Computed properties of NiPt3Ge2Si2 (Pm)

This crystal was modelled from Ni2GeSi (P21/m; itself made from NiGe by substitution) by replacing 75% of the Ni by Pt in an ordered pattern.

Method
PBE: plane-wave DFT, gave the structure
PET-OMat-S: machine-learned potential, relaxed for itself

Computing times, on virtual CPUs of a shared Intel Xeon (Granite Rapids) server
Method | k-points | One run
PBE | 7×10×6 | 6.6 min on 1 CPU
PET-OMat-S | n/a | under 1 s on 1 CPU
One run is the wall time to compute the 8-atom cell from scratch, at fixed geometry with those k-points, plus any analysis of its bands, orbitals and charges, which differs between methods.

The density of states is a broadened average over interpolated bands, and can be 20% or more from the value at the Fermi level itself. The properties listed below are for a state with no moment on Ni.

Structure
The crystal is monoclinic (Pm). Its primitive cell in POSCAR format:
NiPt3Ge2Si2
1.0
5.6308 0 0.0059
0 3.6093 0
0.0064 0 6.0533
Si Pt Ni Ge
2 3 1 2
Direct
0.6922 0.25 0.0757
0.3117 0.75 0.9141
0.4954 0.25 0.712
0.5047 0.75 0.2962
0.9945 0.75 0.1668
0.0041 0.25 0.8127
0.1726 0.25 0.4231
0.8248 0.75 0.5994

Properties
Property | Method and value
Formation energy (eV/atom) | PBE gives −0.540, PET-OMat-S gives −0.527
Volume per atom (Å³) | PBE gives 15.38, PET-OMat-S gives 15.32
Bulk modulus (GPa) | PET-OMat-S gives 149
Density of states within 0.4 eV of E_F (states/eV per atom) | PBE gives 0.30

It has no band gap in PBE.

Stability
At 0 K, PET-OMat-S finds no imaginary vibration in a supercell of 64 atoms. Its PBE energy of mixing from Ni2GeSi and Pt2GeSi in the P21/m structure is −12 meV/atom.